Computed properties of HfZr2N2O3 (Cm)

This crystal was modelled from HfTi2N2O3 (Cm; itself made from Ti3N2O3 by substitution) by replacing Ti by Zr.

How was it computed?
We optimised the atoms and lattice with plane-wave HSE06 in our DFT code, keeping the symmetry. For comparison we relaxed it with r2SCAN (our DFT code) and the machine-learned potential SevenNet-0.

Computing times, on virtual CPUs of a shared Intel Xeon server
Method | k-points | One run
HSE06 (our DFT code) | 9×9×3 | 2.4 min on 12 CPUs
r2SCAN (our DFT code) | 9×9×3 | 2.6 min on 4 CPUs
MGGAC (VASP) | 9×9×3 | not given
HISS (our DFT code) | 5×5×2 | 3 min on 2 CPUs
SevenNet-0 | n/a | under 1 s on 1 CPU
One run is the wall time to compute the 16-atom cell from scratch, at fixed geometry with those k-points, plus any analysis of its bands, orbitals and charges, which differs between methods.

What does the calculation predict?
Band gap (eV): HSE06 gives 4.14, r2SCAN gives 3.29
Formation energy (eV/atom): HSE06 gives −2.799, r2SCAN gives −2.924, SevenNet-0 gives −2.647
Volume per atom (Å³): HSE06 gives 14.12, r2SCAN gives 14.21, SevenNet-0 gives 14.57
Bulk modulus (GPa): SevenNet-0 gives 164
Harmonic-mean electron mass (m_e): r2SCAN gives 1.052

In HSE06 the gap is indirect.

What is known of its stability?
At 0 K, SevenNet-0 finds no imaginary vibration in a supercell of 64 atoms.

Where are the atoms?
Monoclinic, Cm (No. 8), with a = 10.590 Å, b = 4.030 Å, c = 10.588 Å, β = 90.1°
N 2a (0.7018, 0, 0.5785), 2a (0.7022, 0, 0.9211), 2a (0.2993, 0, 0.4207), 2a (0.2987, 0, 0.0803)
O 2a (0.7504, 0, 0.2512), 2a (0.9567, 0, 0.8849), 2a (0.9562, 0, 0.6138), 2a (0.0442, 0, 0.1159), 2a (0.2470, 0, 0.7499), 2a (0.0427, 0, 0.3832)
Zr 2a (0.8095, 0, 0.7498), 2a (0.8568, 0, 0.0582), 2a (0.1441, 0, 0.9428), 2a (0.1440, 0, 0.5569)
Hf 2a (0.8563, 0, 0.4424), 2a (0.1900, 0, 0.2506)